Relaxed structures: InGaSTe

In InGaSTe, every In atom was replaced by Li, Ag, Au or Tl. Each began in the structure of InGaSTe, and the atoms and the lattice relaxed within its symmetry.

InGaSTe (P3m1), relaxed in rev-vdW-DF2 (VASP):
{"group": "P3m1", "cell": {"a": 3.993, "c": 16.648}, "sites": [["Ga", "1a", 0, 0, 0.6651], ["Ga", "1c", "2/3", "1/3", 0.3352], ["In", "1a", 0, 0, 0.8223], ["In", "1c", "2/3", "1/3", 0.1761], ["S", "1a", 0, 0, 0.1081], ["S", "1a", 0, 0, 0.39], ["Te", "1c", "2/3", "1/3", 0.5851], ["Te", "1c", "2/3", "1/3", 0.918]]}

InGaSTe (P3m1), relaxed in LDA (SIESTA):
{"group": "P3m1", "cell": {"a": 3.941, "c": 16.178}, "sites": [["Ga", "1a", 0, 0, 0.6642], ["Ga", "1c", "2/3", "1/3", 0.3362], ["In", "1a", 0, 0, 0.8229], ["In", "1c", "2/3", "1/3", 0.1756], ["S", "1a", 0, 0, 0.1052], ["S", "1a", 0, 0, 0.393], ["Te", "1c", "2/3", "1/3", 0.5824], ["Te", "1c", "2/3", "1/3", 0.9206]]}

LiGaSTe (P3m1), unstable to distortion according to a learned potential, relaxed in r2SCAN+D3(BJ) (VASP) (doubtful):
{"group": "P3m1", "cell": {"a": 3.506, "c": 16.703}, "sites": [["Ga", "1a", 0, 0, 0.6788], ["Ga", "1c", "2/3", "1/3", 0.2946], ["Li", "1a", 0, 0, 0.8345], ["Li", "1c", "2/3", "1/3", 0.119], ["S", "1a", 0, 0, 0.1889], ["S", "1a", 0, 0, 0.3716], ["Te", "1c", "2/3", "1/3", 0.5638], ["Te", "1c", "2/3", "1/3", 0.9489]]}

LiGaSTe (P3m1), unstable to distortion according to a learned potential, relaxed in rev-vdW-DF2 (VASP):
{"group": "P3m1", "cell": {"a": 3.529, "c": 16.737}, "sites": [["Ga", "1a", 0, 0, 0.6779], ["Ga", "1c", "2/3", "1/3", 0.2955], ["Li", "1a", 0, 0, 0.8352], ["Li", "1c", "2/3", "1/3", 0.1189], ["S", "1a", 0, 0, 0.1898], ["S", "1a", 0, 0, 0.3739], ["Te", "1c", "2/3", "1/3", 0.5597], ["Te", "1c", "2/3", "1/3", 0.9492]]}

LiGaSTe (P3m1), unstable to distortion according to a learned potential, relaxed in LDA (SIESTA):
{"group": "P3m1", "cell": {"a": 3.478, "c": 16.434}, "sites": [["Ga", "1a", 0, 0, 0.6752], ["Ga", "1c", "2/3", "1/3", 0.2976], ["Li", "1a", 0, 0, 0.8329], ["Li", "1c", "2/3", "1/3", 0.1173], ["S", "1a", 0, 0, 0.1933], ["S", "1a", 0, 0, 0.3788], ["Te", "1c", "2/3", "1/3", 0.5555], ["Te", "1c", "2/3", "1/3", 0.9495]]}

AgGaSTe (P3m1), unstable to distortion according to a learned potential, relaxed in r2SCAN+D3(BJ) (VASP) (doubtful):
{"group": "P3m1", "cell": {"a": 3.616, "c": 16.569}, "sites": [["Ag", "1a", 0, 0, 0.8331], ["Ag", "1c", "2/3", "1/3", 0.1691], ["Ga", "1a", 0, 0, 0.6833], ["Ga", "1c", "2/3", "1/3", 0.3193], ["S", "1a", 0, 0, 0.077], ["S", "1a", 0, 0, 0.3853], ["Te", "1c", "2/3", "1/3", 0.5805], ["Te", "1c", "2/3", "1/3", 0.9524]]}

AgGaSTe (P3m1), unstable to distortion according to a learned potential, relaxed in rev-vdW-DF2 (VASP):
{"group": "P3m1", "cell": {"a": 3.613, "c": 16.702}, "sites": [["Ag", "1a", 0, 0, 0.8322], ["Ag", "1c", "2/3", "1/3", 0.1705], ["Ga", "1a", 0, 0, 0.6823], ["Ga", "1c", "2/3", "1/3", 0.3207], ["S", "1a", 0, 0, 0.0771], ["S", "1a", 0, 0, 0.3889], ["Te", "1c", "2/3", "1/3", 0.5752], ["Te", "1c", "2/3", "1/3", 0.953]]}

AgGaSTe (P3m1), unstable to distortion according to a learned potential, relaxed in LDA (SIESTA):
{"group": "P3m1", "cell": {"a": 3.56, "c": 16.38}, "sites": [["Ag", "1a", 0, 0, 0.8308], ["Ag", "1c", "2/3", "1/3", 0.1708], ["Ga", "1a", 0, 0, 0.681], ["Ga", "1c", "2/3", "1/3", 0.3216], ["S", "1a", 0, 0, 0.08], ["S", "1a", 0, 0, 0.3919], ["Te", "1c", "2/3", "1/3", 0.5718], ["Te", "1c", "2/3", "1/3", 0.952]]}

AuGaSTe (P3m1), unstable to distortion according to a learned potential, relaxed in rev-vdW-DF2 (VASP):
{"group": "P3m1", "cell": {"a": 4.038, "c": 14.713}, "sites": [["Au", "1a", 0, 0, 0.8442], ["Au", "1c", "2/3", "1/3", 0.145], ["Ga", "1a", 0, 0, 0.6762], ["Ga", "1c", "2/3", "1/3", 0.316], ["S", "1a", 0, 0, 0.121], ["S", "1a", 0, 0, 0.376], ["Te", "1c", "2/3", "1/3", 0.5864], ["Te", "1c", "2/3", "1/3", 0.9352]]}

AuGaSTe (P3m1), unstable to distortion according to a learned potential, relaxed in LDA (SIESTA):
{"group": "P3m1", "cell": {"a": 3.988, "c": 14.352}, "sites": [["Au", "1a", 0, 0, 0.8402], ["Au", "1c", "2/3", "1/3", 0.1478], ["Ga", "1a", 0, 0, 0.672], ["Ga", "1c", "2/3", "1/3", 0.3198], ["S", "1a", 0, 0, 0.1209], ["S", "1a", 0, 0, 0.3813], ["Te", "1c", "2/3", "1/3", 0.5804], ["Te", "1c", "2/3", "1/3", 0.9376]]}

TlGaSTe (P3m1), relaxed in rev-vdW-DF2 (VASP):
{"group": "P3m1", "cell": {"a": 4.029, "c": 16.62}, "sites": [["Ga", "1a", 0, 0, 0.6629], ["Ga", "1c", "2/3", "1/3", 0.3381], ["S", "1a", 0, 0, 0.1019], ["S", "1a", 0, 0, 0.3899], ["Te", "1c", "2/3", "1/3", 0.584], ["Te", "1c", "2/3", "1/3", 0.9243], ["Tl", "1a", 0, 0, 0.8219], ["Tl", "1c", "2/3", "1/3", 0.1771]]}

TlGaSTe (P3m1), relaxed in LDA (SIESTA):
{"group": "P3m1", "cell": {"a": 3.977, "c": 16.142}, "sites": [["Ga", "1a", 0, 0, 0.6615], ["Ga", "1c", "2/3", "1/3", 0.3393], ["S", "1a", 0, 0, 0.0991], ["S", "1a", 0, 0, 0.3933], ["Te", "1c", "2/3", "1/3", 0.5808], ["Te", "1c", "2/3", "1/3", 0.9269], ["Tl", "1a", 0, 0, 0.8223], ["Tl", "1c", "2/3", "1/3", 0.1767]]}

AuGaSTe (P3m1), held on the lattice of InGaSTe, relaxed in r2SCAN+D3(BJ) (VASP):
{"group": "P3m1", "cell": {"a": 3.963, "c": 16.696}, "sites": [["Au", "1a", 0, 0, 0.8595], ["Au", "1c", "2/3", "1/3", 0.1312], ["Ga", "1a", 0, 0, 0.7124], ["Ga", "1c", "2/3", "1/3", 0.2801], ["S", "1a", 0, 0, 0.1089], ["S", "1a", 0, 0, 0.3333], ["Te", "1c", "2/3", "1/3", 0.6336], ["Te", "1c", "2/3", "1/3", 0.9411]]}

AuGaSTe (P3m1), held on the lattice of InGaSTe, relaxed in rev-vdW-DF2 (VASP):
{"group": "P3m1", "cell": {"a": 3.993, "c": 16.655}, "sites": [["Au", "1a", 0, 0, 0.8585], ["Au", "1c", "2/3", "1/3", 0.1324], ["Ga", "1a", 0, 0, 0.7098], ["Ga", "1c", "2/3", "1/3", 0.2833], ["S", "1a", 0, 0, 0.107], ["S", "1a", 0, 0, 0.3375], ["Te", "1c", "2/3", "1/3", 0.6282], ["Te", "1c", "2/3", "1/3", 0.9432]]}

AuGaSTe (P3m1), held on the lattice of InGaSTe, relaxed in LDA (SIESTA):
{"group": "P3m1", "cell": {"a": 3.942, "c": 16.177}, "sites": [["Au", "1a", 0, 0, 0.8544], ["Au", "1c", "2/3", "1/3", 0.1354], ["Ga", "1a", 0, 0, 0.7048], ["Ga", "1c", "2/3", "1/3", 0.2878], ["S", "1a", 0, 0, 0.1073], ["S", "1a", 0, 0, 0.3445], ["Te", "1c", "2/3", "1/3", 0.6206], ["Te", "1c", "2/3", "1/3", 0.9453]]}
